Ca4SnN4 (P-1)

This crystal was built from Ca4TiN4 (P-1) by replacing Ti by Sn.

Structure relaxed by r2SCAN in our DFT code. Also run on that structure: the hybrid HSE06 (VASP). Relaxed separately: PBEsol (our DFT code).

Computing times, on virtual CPUs of a shared AMD EPYC server
Method | k-points | One run
r2SCAN (our DFT code) | 4×4×3 | 1.9 min on 1 CPU
PBEsol (our DFT code) | 4×4×3 | 65 s on 1 CPU
r2SCAN+rVV10 (our DFT code) | 4×4×3 | 60 s on 1 CPU
TASK (VASP) | 4×4×3 | not given
r2SCAN50 (VASP) | 2×2×2 | not given
HSE06 (VASP) | 2×2×2 | not given
One run is the wall time to compute the 18-atom cell from scratch, at fixed geometry with those k-points, plus any analysis of its bands, orbitals and charges, which differs between methods.

Property | Method and value
Band gap (eV) | r2SCAN gives 1.61, HSE06 gives 2.21, PBEsol gives 1.23
Formation energy (eV/atom) | r2SCAN gives −0.891, PBEsol gives −0.827
Volume per atom (Å³) | r2SCAN gives 16.62, PBEsol gives 16.34
Bulk modulus (GPa) | PBEsol gives 90
Harmonic-mean electron mass (m_e) | r2SCAN gives 0.304, PBEsol gives 0.273
Shear modulus (GPa) | PBEsol gives 41

In r2SCAN the gap is nearly direct; the valence edge is mainly N p. r2SCAN50 typically makes a semiconductor's gap 2.2 eV too wide. The hybrid r2SCAN50 in the program VASP disagrees on the band gap, giving 4.71 eV.

At 0 K, r2SCAN finds no imaginary vibration at the zone centre.

The crystal is triclinic, P-1 (No. 2), with a = 6.079 Å, b = 6.089 Å, c = 9.159 Å, α = 71.5°, β = 85.7°, γ = 68.7°. Its sites are N 2i (0.009, 0.195, 0.111), 2i (0.148, 0.693, 0.446), 2i (0.493, 0.086, 0.302), 2i (0.498, 0.698, 0.119); Ca 2i (0.734, 0.312, 0.306), 2i (0.248, 0.039, 0.905), 2i (0.249, 0.260, 0.494), 2i (0.263, 0.448, 0.075); Sn 2i (0.282, 0.896, 0.262). Sn has 4 N at 2.06 to 2.13 Å.